Ce2S2Te (P-3m1)

This crystal was derived from Nd2S2Te (P-3m1) by replacing Nd by Ce.

PBE: plane-wave DFT (VASP), gave the structure
SevenNet-0: machine-learned potential, relaxed for itself

Computing times, on virtual CPUs of a shared server
Method | k-points | One run
PBE (VASP) | 7×7×4 | 1.7 min on 2 CPUs
r2SCAN (VASP) | 7×7×4 | 2.4 min on 8 CPUs
HSEsol (VASP) | 4×4×2 | 11 min on 4 CPUs
SevenNet-0 | n/a | under 1 s on 1 CPU
One run is the wall time to compute the 5-atom cell from scratch, at fixed geometry with those k-points, plus any analysis of its bands, orbitals and charges, which differs between methods.

The formation energy's elemental references include the S8 molecule. PBE: Without U the 4f levels lie too near the Fermi level. The spins were started parallel, and another order may lie lower.

The crystal is trigonal (P-3m1). Its primitive cell in POSCAR format:
Ce2S2Te
1.0
4.6467 0 0
-2.3234 4.0242 0
0 0 7.6897
S Te Ce
2 1 2
Direct
0.3333 0.6667 0.6375
0.6667 0.3333 0.3625
0 0 0
0.6667 0.3333 0.7337
0.3333 0.6667 0.2663

Ce has 4 S at 2.78 to 2.85 and 3 Te at 3.38 Å.

At 0 K, PBE finds no imaginary vibration at the zone centre.

Property | Method and value
Formation energy (eV/atom) | PBE gives −1.821, SevenNet-0 gives −1.849
Spin moment per atom (μB) | PBE gives 0.40
Volume per atom (Å³) | PBE gives 28.76, SevenNet-0 gives 28.93
Bulk modulus (GPa) | SevenNet-0 gives 49
Highest TO phonon at Γ (cm⁻¹) | PBE gives 250, SevenNet-0 gives 222

It has no band gap in PBE.